Crystal record: Ga2Al4AsP2Sb3 (Pm)

Ga2Al4AsP2Sb3 was modelled from Ga2Al4As3Sb3 (Pm; itself made from AlAs by substitution) by replacing 66.7% of the As by P in an ordered pattern.

Method
Our DFT code relaxed the cell in PBEsol, with our DFT code's soft PAW datasets, plane waves to 420 eV, Gaussian smearing of 0.02 eV. That geometry also served for the hybrid HSE06 (VASP). A copy was also relaxed with the machine-learned potential PET-OMat-S.

Computing times, on virtual CPUs of a shared Intel Xeon (Granite Rapids) server
Method | k-points | One run
PBEsol (our DFT code) | 3×6×2 | 78 s on 1 CPU
HSE06 (VASP) | 2×3×1 | not given
PET-OMat-S | n/a | under 1 s on 1 CPU
One run is the wall time to compute the 12-atom cell from scratch, at fixed geometry with those k-points, plus any analysis of its bands, orbitals and charges, which differs between methods.

The formation energy's elemental references include orthorhombic P.

Structure
The crystal is monoclinic (Pm). Its primitive cell in extended XYZ format, in Å:
12
Lattice="7.134 0 0.0007 0 4.1234 0 0.001 0 10.13" pbc="T T T"
Al 1.21 2.062 7.002
Al 2.405 0 3.244
Al 4.751 0 6.743
Al 5.913 2.062 3.154
Ga 0.126 0 10.129
Ga 3.428 2.062 0.142
P 1.203 2.062 9.392
P 3.536 2.062 2.529
As 0.028 0 2.443
Sb 2.329 0 5.891
Sb 4.742 0 9.362
Sb 6.006 2.062 5.817

Properties
Band gap (eV): PBEsol gives 0.32, HSE06 gives 1.14
Formation energy (eV/atom): PBEsol gives −0.229, PET-OMat-S gives −0.262
Volume per atom (Å³): PBEsol gives 24.83, PET-OMat-S gives 25.75
Bulk modulus (GPa): PBEsol gives 64, PET-OMat-S gives 57

In PBEsol the gap is direct; the valence edge is mainly Sb p.

Stability
At 0 K, PBEsol finds no imaginary vibration at the zone centre.